Relaxed structures: La3In

Films of La3In with (111) faces were cut to different thicknesses. Each has the bulk's composition, and bare surfaces. The in-plane lattice was held at the bulk's, and all atoms relaxed.

The (111) surface of La3In (Pm-3m), 5.9 Å film, relaxed in PBE:
8
Lattice="7.1817 0 0 -3.5908 6.2195 0 0 0 15.9319" pbc="T T F"
La 0 2.168 6.544
La -1.714 5.136 6.544
La 1.714 5.136 6.544
In 3.591 2.073 6.69
In 0 4.146 9.242
La 1.877 1.084 9.388
La 5.304 1.084 9.388
La 3.591 4.052 9.388

The (111) surface of La3In (Pm-3m), 8.8 Å film, relaxed in PBE:
12
Lattice="7.1817 0 0 -3.5908 6.2195 0 0 0 18.8638" pbc="T T F"
La 0 2.182 6.514
La -1.701 5.128 6.514
La 1.701 5.128 6.514
In 3.591 2.073 6.641
La 1.795 1.037 9.432
La 5.386 1.037 9.432
In 0 4.146 9.432
La 3.591 4.146 9.432
In 0 0 12.223
La -1.701 3.164 12.35
La 1.701 3.164 12.35
La 0 6.111 12.35

The (111) surface of La3In (Pm-3m), 11.7 Å film, relaxed in PBE:
16
Lattice="7.1817 0 0 -3.5908 6.2195 0 0 0 21.7957" pbc="T T F"
La 0 2.182 6.52
La -1.701 5.128 6.52
La 1.701 5.128 6.52
In 3.591 2.073 6.663
In 0 4.146 9.35
La 1.8 1.039 9.416
La 5.382 1.039 9.416
La 3.591 4.141 9.416
In 0 0 12.446
La 3.591 0.005 12.38
La 1.8 3.107 12.38
La 5.382 3.107 12.38
In 3.591 2.073 15.132
La 0 1.964 15.276
La -1.89 5.237 15.276
La 1.89 5.237 15.276

The (111) surface of La3In (Pm-3m), 14.7 Å film, relaxed in PBE:
20
Lattice="7.1817 0 0 -3.5908 6.2195 0 0 0 24.7276" pbc="T T F"
La 0 2.185 6.514
La -1.699 5.127 6.514
La 1.699 5.127 6.514
In 3.591 2.073 6.664
La 1.794 1.036 9.421
La 5.387 1.036 9.421
In 0 4.146 9.367
La 3.591 4.148 9.421
In 0 0 12.364
La 3.591 0 12.364
La -1.795 3.11 12.364
La 1.795 3.11 12.364
La 0 2.072 15.307
La -1.797 5.184 15.307
La 1.797 5.184 15.307
In 3.591 2.073 15.361
In 0 4.146 18.064
La 1.892 1.092 18.213
La 5.29 1.092 18.213
La 3.591 4.035 18.213
